Mg8GdNi4 (I4/mmm)

The starting structure is that of GdCr4Al8 (I4/mmm), with Al replaced by Mg, and Cr replaced by Ni.

Method
VASP relaxed the atoms and the lattice in PBE+U, with PBE PAW potentials (Mg, Ni_pv, Gd), a 520 eV cutoff, Gaussian smearing of 0.1 eV, U = 6 eV on Gd f and 6×6×6 k-points along the computed cell's own vectors. The spins are collinear and spin–orbit coupling is left out, so no moment has an orbital part. An atom's moment is the part within a sphere round it, so the atoms' moments needn't add up to the cell's. In a test, a search of spin orders like the one below ended with antiparallel spins for three in four known antiferromagnets, and with parallel ones for seven in eight ferromagnets.

Computing times, on virtual CPUs of a shared server
Method | k-points | Work | Runs | Total CPU time
PBE+U (VASP) | 6×6×6 | 1 cell of 13 atoms, relaxed | 5 | 20 h
A total includes any relaxation, mostly from another method's geometry, and further runs for band edges, spin states, other properties or references, whose cells and meshes can differ.

The PBE+U formation energy is against the pure elements, each relaxed by the same method, and has no fitted corrections. In a test on known compounds, such values lay typically 0.05 eV per atom from measured enthalpies, and over 0.18 in one case of ten. It doesn't show whether the crystal is stable against other compounds.

Results
Property | Method and value
Net spin moment of the 13-atom cell | PBE+U gives 7.51 μB
Formation energy | PBE+U gives −0.136 eV/atom
Volume | PBE+U gives 17.68 Å³ per atom

In PBE+U the state given has parallel spins, and no gap or one of under 0.1 eV. Its spins started with sizes of 1.5 μB on Ni and 7 μB on Gd. The crystal was first relaxed from a start with the spin of Gd opposed to those of the 3d metals, and two other patterns of signs were then tried at that geometry. The first state is the one given. The nearest other had antiparallel spins that cancel, and lay 2 meV per atom of Gd above it. So small a difference leaves the true order open. The relaxation kept the symmetry of the atoms and their starting spins. Any distortions of under 0.02 Å were then averaged out.

Structure
The crystal is tetragonal, I4/mmm (No. 139), with a = 9.255 Å, c = 5.368 Å. These and the sites are of the conventional cell, and the computed one has 13 atoms.

Element | Site | Position | Spin moment in PBE+U (μB)
Mg | 8j | 0, 0.2201, 1/2 | 0.00
Mg | 8i | 0, 0.3371, 0 | 0.00
Ni | 8f | 1/4, 1/4, 1/4 | −0.02
Gd | 2a | 0, 0, 0 | 7.00